Relaxed structures: Fe7Ge

In Fe7Ge, every Ge atom was replaced by Sn or Pb. Each began in the structure of Fe7Ge, and the atoms and the lattice relaxed within its symmetry.

Fe7Ge (I4/mmm), spin-polarized, unstable to distortion according to a learned potential, relaxed in r2SCAN:
{"group": "I4/mmm", "cell": {"a": 3.525, "c": 15.632}, "sites": [["Fe", "2a", 0, 0, 0], ["Fe", "4e", 0, 0, 0.2478], ["Fe", "8g", 0, 0.5, 0.1234], ["Ge", "2b", 0, 0, 0.5]]}

Fe7Ge (I4/mmm), spin-polarized, unstable to distortion according to a learned potential, relaxed in PBEsol:
{"group": "I4/mmm", "cell": {"a": 3.471, "c": 15.023}, "sites": [["Fe", "2a", 0, 0, 0], ["Fe", "4e", 0, 0, 0.2479], ["Fe", "8g", 0, 0.5, 0.1236], ["Ge", "2b", 0, 0, 0.5]]}

Fe7Sn (I4/mmm), held on the lattice of Fe7Ge, spin-polarized, relaxed in r2SCAN:
{"group": "I4/mmm", "cell": {"a": 3.525, "c": 15.631}, "sites": [["Fe", "2a", 0, 0, 0], ["Fe", "4e", 0, 0, 0.2483], ["Fe", "8g", 0, 0.5, 0.1281], ["Sn", "2b", 0, 0, 0.5]]}

Fe7Sn (I4/mmm), held on the lattice of Fe7Ge, spin-polarized, relaxed in PBEsol (doubtful):
{"group": "I4/mmm", "cell": {"a": 3.471, "c": 15.023}, "sites": [["Fe", "2a", 0, 0, 0], ["Fe", "4e", 0, 0, 0.249], ["Fe", "8g", 0, 0.5, 0.1358], ["Sn", "2b", 0, 0, 0.5]]}
